Computed properties of MnPbF6 (P4/mmm)

This crystal was built from CdGeF6 (P4/mmm; itself made from AlF3 by substitution) by replacing Cd by Hg, then replacing Ge by Pb, then replacing Hg by Mn.

How was it computed?
VASP relaxed the cell in PBE+D3(BJ), with PBE PAW potentials (F, Mn_pv, Pb_d), a 520 eV cutoff, Gaussian smearing of 0.1 eV.

Computing times, on virtual CPUs of a shared server
Method | k-points | One run
PBE+D3(BJ) (VASP) | 9×9×5 | 5.8 min on 2 CPUs
One run is the wall time to compute the 8-atom cell from scratch, at fixed geometry with those k-points, plus any analysis of its bands, orbitals and charges, which differs between methods.

A machine-learned potential finds that this structure, once disturbed, distorts and gains at least 129 meV per atom. The density of states is a broadened average over interpolated bands, and can be 20% or more from the value at the Fermi level itself. PBE+D3(BJ) often misses the gap of magnetic compounds like this one. The formation energy's elemental references include antiferromagnetic fcc Mn. Bulk MnPbF6 was computed with parallel spins. At its relaxed geometry under PBE+D3(BJ), one antiparallel start ends about 165 meV per magnetic atom higher, and no other order was tried.

Where are the atoms?
The crystal is tetragonal, P4/mmm (No. 123), with a = 4.250 Å, c = 8.319 Å. Its sites are F 2f (0, 1/2, 0), 2g (0, 0, 0.221), 2e (0, 1/2, 1/2); Pb 1b (0, 0, 1/2); Mn 1a (0, 0, 0).

What does the calculation predict?
Property | PBE+D3(BJ)
Formation energy (eV/atom) | −2.148
Spin moment per atom (μB) | 0.49
Volume per atom (Å³) | 18.78
Density of states at E_F (states/eV per atom) | 0.17

It has no band gap in PBE+D3(BJ), and the states at the Fermi level are mainly F p, Mn d and Pb s.